Orthorhombic BaCrMnO4 from first principles

The starting structure is that of BaCr2O4 (Pmmn), with the Cr on one of its sites replaced by Mn.

VASP relaxed the atoms and the lattice in PBE+U, with PBE PAW potentials (O, Cr_pv, Mn_pv, Ba_sv_GW), a 520 eV cutoff, Gaussian smearing of 0.05 eV, U = 3.7 eV on Cr d, U = 3.9 eV on Mn d and 4×2×4 k-points along the computed cell's own vectors. r2SCAN was run once at that geometry, with no U, from the same starting spins. Its potential for Cr has the 3p shell in the core. The spins are collinear and spin–orbit coupling is left out, so no moment has an orbital part. An atom's moment is the part within a sphere round it, so the atoms' moments needn't add up to the cell's. In a test, such moments on V to Ni lay typically 0.2 to 0.4 μB from measured ordered moments. In a test, a search of spin orders like the one below ended with antiparallel spins for three in four known antiferromagnets, and with parallel ones for seven in eight ferromagnets.

Computing times, on virtual CPUs of a shared server
Method | k-points | Work | Runs | Total CPU time
PBE+U (VASP) | 4×2×4 | 1 cell of 28 atoms, relaxed | 6 | 6.7 h
r2SCAN (VASP) | 4×2×4 | 1 cell of 28 atoms, fixed geometry | 1 | 1.7 h
A total includes any relaxation, mostly from another method's geometry, and further runs for band edges, spin states, other properties or references, whose cells and meshes can differ.

The relaxed crystal lies within 0.1 Å of the higher symmetry Pmmn. In a test of crystals so near a higher symmetry, about one in twenty had stopped over 1 meV per atom short of its minimum. The PBE+U formation energy is against the pure elements, each relaxed by the same method but with no U on Cr or Mn. It includes the fitted corrections of Wang et al. (2021) that the Materials Project uses: −0.687 eV for each O, −1.999 eV for each Cr and −1.668 eV for each Mn. In a test on known compounds, such values lay typically 0.05 eV per atom from measured enthalpies, and over 0.18 in one case of ten. It doesn't show whether the crystal is stable against other compounds.

The crystal is orthorhombic (Pmn21). Its 28-atom cell in POSCAR format:
BaCrMnO4
1.0
5.9282 0 0
0 12.3755 0
0 0 5.4678
O Cr Mn Ba
16 4 4 4
Direct
0.502 0.1682 0.34
0.502 0.8318 0.34
0.002 0.3318 0.66
0.002 0.6682 0.66
0.5016 0.323 0.6664
0.5016 0.677 0.6664
0.0016 0.177 0.3336
0.0016 0.823 0.3336
0.2518 0.346 0.1371
0.7462 0.6543 0.1372
0.7518 0.154 0.8629
0.2462 0.8457 0.8628
0.2462 0.1543 0.8628
0.7518 0.846 0.8629
0.7462 0.3457 0.1372
0.2518 0.654 0.1371
0.9987 0.2561 0.9943
0.9987 0.7439 0.9943
0.4987 0.2439 0.0057
0.4987 0.7561 0.0057
0.2509 0.2503 0.4993
0.7509 0.7503 0.5007
0.7509 0.2497 0.5007
0.2509 0.7497 0.4993
0.9988 0.5 0.3424
0.4988 0 0.6576
0.9988 0 0.0818
0.4988 0.5 0.9182

Spin moments in μB, in the same order of atoms:
PBE+U: 0.02 −0.02 −0.02 0.02 0.02 −0.02 −0.02 0.02 0.05 0.05 −0.05 −0.05 0.05 0.05 −0.05 −0.05 2.92 −2.92 −2.92 2.92 3.85 3.85 −3.85 −3.85 0.00 0.00 0.00 0.00
r2SCAN: 0.02 −0.02 −0.02 0.02 0.02 −0.02 −0.02 0.02 0.07 0.06 −0.07 −0.06 0.06 0.07 −0.06 −0.07 2.83 −2.83 −2.83 2.83 3.72 3.72 −3.72 −3.72 0.00 0.00 0.00 0.00

Net spin moment of the 28-atom cell: PBE+U gives 0.00 μB, r2SCAN gives 0.00 μB
Formation energy: PBE+U gives −2.488 eV/atom
Volume: PBE+U gives 14.33 Å³ per atom

In PBE+U the state given has antiparallel spins that cancel, and a gap at the computed k-points. Its spins started with sizes of 4 μB on Cr and 5 μB on Mn. The crystal was first relaxed from a start with parallel spins, and two other patterns of signs were then tried at that geometry. The lower lay 10 meV per atom of Cr or Mn below the first state, so it was relaxed in its turn and is the one given. The first had parallel spins, with a net moment of 28.00 μB for this cell. So small a difference leaves the true order open. The relaxation kept the symmetry of the atoms and their starting spins. Any distortions of under 0.02 Å were then averaged out. The crystal started in the space group Pmmn and ended in Pmn21. That change may belong to this one state at 0 K, and need not be seen in a sample.